Relaxed structures: InGa3P3As

One point defect at a time was put into InGa3P3As: Ga vacancy (site 1 of 3); P-on-Ga antisite (site 2 of 3); As-on-In antisite. The perfect cell has 32 atoms. Its lattice was held, and the atoms relaxed.

InGa3P3As (R3m), relaxed in r2SCAN+rVV10:
{"group": "R3m", "cell": {"a": 3.949, "c": 39.036}, "sites": [["As", "3a", 0, 0, 0.0577], ["Ga", "3a", 0, 0, 0.2495], ["Ga", "3a", 0, 0, 0.5034], ["Ga", "3a", 0, 0, 0.9956], ["In", "3a", 0, 0, 0.7526], ["P", "3a", 0, 0, 0.31], ["P", "3a", 0, 0, 0.5638], ["P", "3a", 0, 0, 0.8176]]}

A neutral Ga vacancy (site 1 of 3) in InGa3P3As (R3m), 32-atom cell, relaxed in r2SCAN:
{"group": "R3m", "cell": {"a": 7.925, "c": 39.156}, "sites": [["As", "3a", 0, 0, 0.002], ["As", "9b", 0.0135, 0.5068, 0.0616], ["Ga", "3a", 0, 0, 0.2514], ["Ga", "3a", 0, 0, 0.5034], ["Ga", "9b", 0.0003, 0.5001, 0.5049], ["Ga", "9b", 0.0041, 0.5021, 0.9996], ["Ga", "9b", 0.1671, 0.3341, 0.5843], ["In", "3a", 0, 0, 0.7523], ["In", "9b", 0.0558, 0.5279, 0.753], ["P", "3a", 0, 0, 0.3119], ["P", "3a", 0, 0, 0.5655], ["P", "3a", 0, 0, 0.8185], ["P", "9b", 0.0002, 0.5001, 0.5656], ["P", "9b", 0.002, 0.501, 0.8189], ["P", "9b", 0.1673, 0.3345, 0.6452]]}

A neutral Ga vacancy (site 1 of 3) in InGa3P3As (R3m), 32-atom cell, relaxed in PBEsol:
{"group": "R3m", "cell": {"a": 7.902, "c": 39.038}, "sites": [["As", "3a", 0, 0, 0.003], ["As", "9b", 0.0154, 0.5077, 0.0617], ["Ga", "3a", 0, 0, 0.2513], ["Ga", "3a", 0, 0, 0.5032], ["Ga", "9b", 0.0007, 0.5004, 0.5048], ["Ga", "9b", 0.0037, 0.5019, 0.9995], ["Ga", "9b", 0.1672, 0.3344, 0.5843], ["In", "3a", 0, 0, 0.752], ["In", "9b", 0.0582, 0.5291, 0.7529], ["P", "3a", 0, 0, 0.3118], ["P", "3a", 0, 0, 0.5655], ["P", "3a", 0, 0, 0.8182], ["P", "9b", 0.0002, 0.5001, 0.5656], ["P", "9b", 0.0025, 0.5012, 0.8188], ["P", "9b", 0.1676, 0.3352, 0.6454]]}

A neutral Ga vacancy (site 1 of 3) in InGa3P3As (R3m), 32-atom cell, relaxed in r2SCAN+rVV10:
{"group": "R3m", "cell": {"a": 7.898, "c": 39.036}, "sites": [["As", "3a", 0, 0, 0.0025], ["As", "9b", 0.0141, 0.5071, 0.0617], ["Ga", "3a", 0, 0, 0.2514], ["Ga", "3a", 0, 0, 0.5032], ["Ga", "9b", 0.0003, 0.5001, 0.5049], ["Ga", "9b", 0.0039, 0.502, 0.9996], ["Ga", "9b", 0.1671, 0.3342, 0.5843], ["In", "3a", 0, 0, 0.7523], ["In", "9b", 0.0574, 0.5287, 0.7529], ["P", "3a", 0, 0, 0.3119], ["P", "3a", 0, 0, 0.5655], ["P", "3a", 0, 0, 0.8184], ["P", "9b", 0.0001, 0.5001, 0.5656], ["P", "9b", 0.0021, 0.5011, 0.8188], ["P", "9b", 0.1673, 0.3346, 0.6453]]}

A neutral P-on-Ga antisite (site 2 of 3) in InGa3P3As (R3m), 32-atom cell, relaxed in r2SCAN:
{"group": "R3m", "cell": {"a": 7.925, "c": 39.156}, "sites": [["As", "3a", 0, 0, 0.0578], ["As", "9b", 0.0006, 0.5003, 0.0581], ["Ga", "3a", 0, 0, 0.2499], ["Ga", "3a", 0, 0, 0.9949], ["Ga", "9b", 0.0012, 0.5006, 0.5036], ["Ga", "9b", 0.1667, 0.3334, 0.329], ["Ga", "9b", 0.1675, 0.3351, 0.5819], ["In", "3a", 0, 0, 0.7528], ["In", "9b", 0.0001, 0.5, 0.7533], ["P", "3a", 0, 0, 0.3102], ["P", "3a", 0, 0, 0.5024], ["P", "3a", 0, 0, 0.5606], ["P", "3a", 0, 0, 0.8178], ["P", "9b", 0.0015, 0.5008, 0.819], ["P", "9b", 0.0024, 0.5012, 0.3093], ["P", "9b", 0.167, 0.3341, 0.8971]]}

A neutral P-on-Ga antisite (site 2 of 3) in InGa3P3As (R3m), 32-atom cell, relaxed in PBEsol:
{"group": "R3m", "cell": {"a": 7.902, "c": 39.038}, "sites": [["As", "3a", 0, 0, 0.5579], ["As", "9b", 0.0005, 0.5002, 0.5581], ["Ga", "3a", 0, 0, 0.4948], ["Ga", "3a", 0, 0, 0.7499], ["Ga", "9b", 0.0015, 0.5008, 0.0036], ["Ga", "9b", 0.1667, 0.3334, 0.8289], ["Ga", "9b", 0.1675, 0.3349, 0.0818], ["In", "3a", 0, 0, 0.2529], ["In", "9b", 0.1668, 0.3337, 0.5868], ["P", "3a", 0, 0, 0.0021], ["P", "3a", 0, 0, 0.0604], ["P", "3a", 0, 0, 0.3179], ["P", "3a", 0, 0, 0.8103], ["P", "9b", 0.0004, 0.5002, 0.319], ["P", "9b", 0.0026, 0.5013, 0.8093], ["P", "9b", 0.1672, 0.3343, 0.3972]]}

A neutral P-on-Ga antisite (site 2 of 3) in InGa3P3As (R3m), 32-atom cell, relaxed in r2SCAN+rVV10:
{"group": "R3m", "cell": {"a": 7.898, "c": 39.036}, "sites": [["As", "3a", 0, 0, 0.0578], ["As", "9b", 0.0006, 0.5003, 0.058], ["Ga", "3a", 0, 0, 0.2498], ["Ga", "3a", 0, 0, 0.9949], ["Ga", "9b", 0.0012, 0.5006, 0.5036], ["Ga", "9b", 0.1667, 0.3334, 0.329], ["Ga", "9b", 0.1674, 0.3349, 0.5818], ["In", "3a", 0, 0, 0.7528], ["In", "9b", 0, 0.5, 0.7534], ["P", "3a", 0, 0, 0.3102], ["P", "3a", 0, 0, 0.5023], ["P", "3a", 0, 0, 0.5605], ["P", "3a", 0, 0, 0.8179], ["P", "9b", 0.0013, 0.5006, 0.819], ["P", "9b", 0.0025, 0.5013, 0.3093], ["P", "9b", 0.167, 0.3341, 0.8971]]}

A neutral As-on-In antisite in InGa3P3As (R3m), 32-atom cell, relaxed in r2SCAN:
{"group": "R3m", "cell": {"a": 7.925, "c": 39.156}, "sites": [["As", "3a", 0, 0, 0.0573], ["As", "3a", 0, 0, 0.7494], ["As", "9b", 0.1697, 0.3394, 0.39], ["Ga", "3a", 0, 0, 0.2504], ["Ga", "3a", 0, 0, 0.5031], ["Ga", "3a", 0, 0, 0.9949], ["Ga", "9b", 0.004, 0.502, 0.5044], ["Ga", "9b", 0.1668, 0.3336, 0.3277], ["Ga", "9b", 0.1671, 0.3342, 0.5823], ["In", "9b", 0.0028, 0.5014, 0.7532], ["P", "3a", 0, 0, 0.3104], ["P", "3a", 0, 0, 0.5635], ["P", "3a", 0, 0, 0.8219], ["P", "9b", 0.0013, 0.5006, 0.8181], ["P", "9b", 0.1667, 0.3334, 0.6428], ["P", "9b", 0.1684, 0.3368, 0.8978]]}

A neutral As-on-In antisite in InGa3P3As (R3m), 32-atom cell, relaxed in PBEsol:
{"group": "R3m", "cell": {"a": 7.902, "c": 39.038}, "sites": [["As", "3a", 0, 0, 0.0573], ["As", "3a", 0, 0, 0.7504], ["As", "9b", 0.1697, 0.3394, 0.3903], ["Ga", "3a", 0, 0, 0.2503], ["Ga", "3a", 0, 0, 0.503], ["Ga", "3a", 0, 0, 0.9949], ["Ga", "9b", 0.0033, 0.5016, 0.5042], ["Ga", "9b", 0.1668, 0.3336, 0.3278], ["Ga", "9b", 0.167, 0.3341, 0.5823], ["In", "9b", 0.0025, 0.5012, 0.7532], ["P", "3a", 0, 0, 0.3104], ["P", "3a", 0, 0, 0.5635], ["P", "3a", 0, 0, 0.8211], ["P", "9b", 0.0013, 0.5006, 0.818], ["P", "9b", 0.1667, 0.3334, 0.6428], ["P", "9b", 0.1682, 0.3363, 0.8977]]}

A neutral As-on-In antisite in InGa3P3As (R3m), 32-atom cell, relaxed in r2SCAN+rVV10:
{"group": "R3m", "cell": {"a": 7.898, "c": 39.036}, "sites": [["As", "3a", 0, 0, 0.0572], ["As", "3a", 0, 0, 0.7495], ["As", "9b", 0.1697, 0.3394, 0.39], ["Ga", "3a", 0, 0, 0.2505], ["Ga", "3a", 0, 0, 0.5031], ["Ga", "3a", 0, 0, 0.9949], ["Ga", "9b", 0.0038, 0.5019, 0.5043], ["Ga", "9b", 0.1668, 0.3337, 0.3277], ["Ga", "9b", 0.1671, 0.3342, 0.5823], ["In", "9b", 0.0027, 0.5014, 0.7533], ["P", "3a", 0, 0, 0.3104], ["P", "3a", 0, 0, 0.5636], ["P", "3a", 0, 0, 0.8219], ["P", "9b", 0.0013, 0.5007, 0.8181], ["P", "9b", 0.1667, 0.3334, 0.6428], ["P", "9b", 0.1684, 0.3368, 0.8978]]}
